Relaxed structures: Ni9Al2Ge

Biaxial strain was applied to Ni9Al2Ge in the (100) plane. Positive strain is tensile. Indices refer to the conventional cell of the ordered crystal (P4/mmm). The atoms and the rest of the lattice relaxed, so that the only stress is the imposed one.

Ni9Al2Ge (P4/mmm), +0.75% biaxial strain in the (100) plane, spin-polarized, relaxed in PBEsol:
{"group": "Pmmm", "cell": {"a": 3.488, "b": 3.546, "c": 10.651}, "sites": [["Al", "2q", 0, 0, 0.1658], ["Ge", "1c", 0, 0, 0.5], ["Ni", "1b", 0.5, 0, 0], ["Ni", "1e", 0, 0.5, 0], ["Ni", "1h", 0.5, 0.5, 0.5], ["Ni", "2r", 0, 0.5, 0.3336], ["Ni", "2s", 0.5, 0, 0.3339], ["Ni", "2t", 0.5, 0.5, 0.1676]]}

Ni9Al2Ge (P4/mmm), +1.5% biaxial strain in the (100) plane, spin-polarized, relaxed in PBEsol:
{"group": "Pmmm", "cell": {"a": 3.452, "b": 3.573, "c": 10.73}, "sites": [["Al", "2q", 0, 0, 0.1659], ["Ge", "1c", 0, 0, 0.5], ["Ni", "1b", 0.5, 0, 0], ["Ni", "1e", 0, 0.5, 0], ["Ni", "1h", 0.5, 0.5, 0.5], ["Ni", "2r", 0, 0.5, 0.3335], ["Ni", "2s", 0.5, 0, 0.3341], ["Ni", "2t", 0.5, 0.5, 0.1676]]}

Ni9Al2Ge (P4/mmm), +2.25% biaxial strain in the (100) plane, spin-polarized, relaxed in PBEsol:
{"group": "Pmmm", "cell": {"a": 3.418, "b": 3.599, "c": 10.809}, "sites": [["Al", "2q", 0, 0, 0.166], ["Ge", "1c", 0, 0, 0.5], ["Ni", "1b", 0.5, 0, 0], ["Ni", "1e", 0, 0.5, 0], ["Ni", "1h", 0.5, 0.5, 0.5], ["Ni", "2r", 0, 0.5, 0.3333], ["Ni", "2s", 0.5, 0, 0.3344], ["Ni", "2t", 0.5, 0.5, 0.1677]]}

Ni9Al2Ge (P4/mmm), +2.25% biaxial strain in the (100) plane, other dimensions held, spin-polarized, relaxed in PBEsol:
{"group": "Pmmm", "cell": {"a": 3.52, "b": 3.599, "c": 10.809}, "sites": [["Al", "2q", 0, 0, 0.1659], ["Ge", "1c", 0, 0, 0.5], ["Ni", "1b", 0.5, 0, 0], ["Ni", "1e", 0, 0.5, 0], ["Ni", "1h", 0.5, 0.5, 0.5], ["Ni", "2r", 0, 0.5, 0.3337], ["Ni", "2s", 0.5, 0, 0.3342], ["Ni", "2t", 0.5, 0.5, 0.1678]]}
